Trigonal RbCu3OSe from first principles

This crystal was derived from CsCu3SSe (P3m1) by replacing Cs by Rb, then replacing S by O.

The DFT code relaxed the cell in HSE06, with the DFT code's soft PAW datasets, plane waves to 420 eV, Gaussian smearing of 0.02 eV. A copy was also relaxed with r2SCAN, the machine-learned potential MACE-MPA-0 and PBEsol.

Computing times, on virtual CPUs of a shared Intel Xeon server
Method | k-points | One run
HSE06 | 5×5×4 | 2.5 min on 2 CPUs
PBEsol | 5×5×4 | 35 s on 1 CPU
r2SCAN | 5×5×4 | 54 s on 1 CPU
MACE-MPA-0 | n/a | under 1 s on 1 CPU
One run is the wall time to compute the 6-atom cell from scratch, at fixed geometry with those k-points, plus any analysis of its bands, orbitals and charges, which differs between methods.

Property | Method and value
Band gap (eV) | HSE06 gives 2.42, r2SCAN gives 1.17, PBEsol gives 0.89
Formation energy (eV/atom) | HSE06 gives −0.646, r2SCAN gives −0.617, MACE-MPA-0 gives −0.590, PBEsol gives −0.496
Volume per atom (Å³) | HSE06 gives 24.88, r2SCAN gives 23.11, MACE-MPA-0 gives 23.84, PBEsol gives 22.57
Bulk modulus (GPa) | MACE-MPA-0 gives 22, PBEsol gives 20
Harmonic-mean electron mass (m_e) | r2SCAN gives 0.487, PBEsol gives 0.467
Harmonic-mean hole mass (m_e) | r2SCAN gives 0.76, PBEsol gives 0.71

In HSE06 the gap is indirect.

At 0 K, HSE06 finds no imaginary vibration at the zone centre.

The crystal is trigonal (P3m1). Its primitive cell in JSON:
{"lattice_angstrom": [[5.3696, 0.0, 0.0], [-2.6848, 4.6502, 0.0], [0.0, 0.0, 5.9787]], "species": ["O", "Cu", "Cu", "Cu", "Se", "Rb"], "fractional": [[0.6667, 0.3333, 0.2865], [0.5062, 0.4938, 0.4738], [0.5062, 0.0124, 0.4738], [0.9876, 0.4938, 0.4738], [0.3333, 0.6667, 0.7404], [0.0, 0.0, 0.0319]]}